Computed properties of Cu2Si3 (P-3m1)

This crystal was modelled from Pt2Al3 (P-3m1) by replacing Al by Si, then replacing Pt by Cu.

VASP relaxed the cell in r2SCAN, with PBE PAW potentials (Si, Cu), a 500 eV cutoff, Gaussian smearing of 0.1 eV. A copy was also relaxed with PBEsol (GPAW), the machine-learned potential PET-OMAD-S and AM05 (VASP).

Computing times, on virtual CPUs of a shared Intel Xeon server
Method | k-points | One run
r2SCAN (VASP) | 11×11×7 | not given
r2SCAN (GPAW) | 11×11×7 | 3.4 min on 2 CPUs
PBEsol (GPAW) | 11×11×7 | 2 min on 2 CPUs
AM05 (VASP) | 11×11×7 | not given
MGGAC (VASP) | 11×11×7 | not given
SCAN (GPAW) | 11×11×7 | 3.3 min on 2 CPUs
HSE06 (VASP) | 10×10×6 | not given
PET-OMAD-S | n/a | under 1 s on 1 CPU
One run is the wall time to compute the 5-atom cell from scratch, at fixed geometry with those k-points, plus any analysis of its bands, orbitals and charges, which differs between methods. HSE06 (VASP) takes its exact exchange from every second k-point along each axis.

A machine-learned potential finds that this structure, once disturbed, distorts and gains at least 84 meV per atom. The density of states is a broadened average over interpolated bands, and can be 20% or more from the value at the Fermi level itself.

The crystal is trigonal (P-3m1). Its primitive cell in POSCAR format:
Cu2Si3
1.0
3.7094 0 0
-1.8547 3.2125 0
0 0 6.1061
Si Cu
3 2
Direct
0 0 0
0.3333 0.6667 0.6028
0.6667 0.3333 0.3972
0.3333 0.6667 0.2046
0.6667 0.3333 0.7954

At 0 K, PET-OMAD-S finds almost no stiffness against one strain. In r2SCAN it is unstable against its elements.

Property | r2SCAN | PBEsol | PET-OMAD-S | AM05
Formation energy (eV/atom) | 0.317 | 0.190 | 0.162 | 0.175
Volume per atom (Å³) | 14.55 | 14.39 | 14.19 | 14.11
Density of states at E_F (states/eV per atom) | 0.34 | 0.38 | n/a | 0.37

It has no band gap in r2SCAN, and the states at the Fermi level are mainly Si p and Cu d. It has none in HSE06 either.